Magnetic moments of Cr9Os5Pt (Cmm2)

The starting structure is that of Mo3Os2 (Cmm2), with Mo replaced by Cr, and the Os on one of its sites replaced by Pt.

VASP relaxed the atoms and the lattice in PBE, with PBE PAW potentials (Cr_pv, Os, Pt), a 520 eV cutoff, Gaussian smearing of 0.1 eV and 3×3×6 k-points along the computed cell's own vectors. The spins are collinear and spin–orbit coupling is left out, so no moment has an orbital part. An atom's moment is the part within a sphere round it, so the atoms' moments needn't add up to the cell's. In a test, such moments on V to Ni lay typically 0.2 to 0.4 μB from measured ordered moments. In a test, a search of spin orders like the one below ended with antiparallel spins for three in four known antiferromagnets, and with parallel ones for seven in eight ferromagnets.

Computing times, on virtual CPUs of a shared Intel Xeon server
Method | k-points | Work | Runs | Total CPU time
PBE (VASP) | 3×3×6 | 1 cell of 30 atoms, relaxed | 5 | 12 h
A total includes any relaxation, mostly from another method's geometry, and further runs for band edges, spin states, other properties or references, whose cells and meshes can differ.

The PBE formation energy is against the pure elements, each relaxed by the same method, and has no fitted corrections. In a test on known compounds, such values lay typically 0.05 eV per atom from measured enthalpies, and over 0.18 in one case of ten.

The crystal is orthorhombic, Cmm2 (No. 35), with a = 13.027 Å, b = 13.254 Å, c = 4.571 Å. These and the sites are of the conventional cell, and the computed one has 30 atoms.

Element | Site | Position | Spin moment in PBE (μB)
Cr | 4d | 0.0982, 0, 0.4771 | −0.55
Cr | 4e | 0, 0.3585, 0.9989 | 0.03
Cr | 8f | 0.2001, 0.1736, 0.4891 | −0.05
Cr | 8f | 0.1686, 0.2910, 0.9968 | 0.01
Cr | 4e | 0, 0.1783, 0.2443 | −0.17
Cr | 4d | 0.2841, 0, 0.3611 | 1.01
Cr | 4e | 0, 0.1757, 0.7136 | 0.21
Os | 2b | 0, 1/2, 0.3605 | −0.08
Os | 2a | 0, 0, 0.9844 | 0.01
Os | 8f | 0.1012, 0.3354, 0.4983 | −0.01
Os | 8f | 0.1702, 0.0991, 0.9755 | 0.00
Pt | 4d | 0.3655, 0, 0.8629 | −0.01

Net spin moment of the 30-atom cell: PBE gives 0.83 μB
Formation energy: PBE gives 0.106 eV/atom
Volume: PBE gives 13.16 Å³ per atom

In PBE the state given has antiparallel spins that don't cancel, and no gap or one of under 0.1 eV. Its spins started with sizes of 3 μB on Cr. The crystal was first relaxed from a start with parallel spins, and two other patterns of signs were then tried at that geometry. The first state is the one given. The nearest other had antiparallel spins that cancel, and lay within 1 meV per atom of Cr of it, above or below. So small a difference leaves the true order open. The relaxation kept the symmetry of the atoms and their starting spins. Any distortions of under 0.02 Å were then averaged out.

As the formation energy is positive, the crystal is unstable against its elements in this method.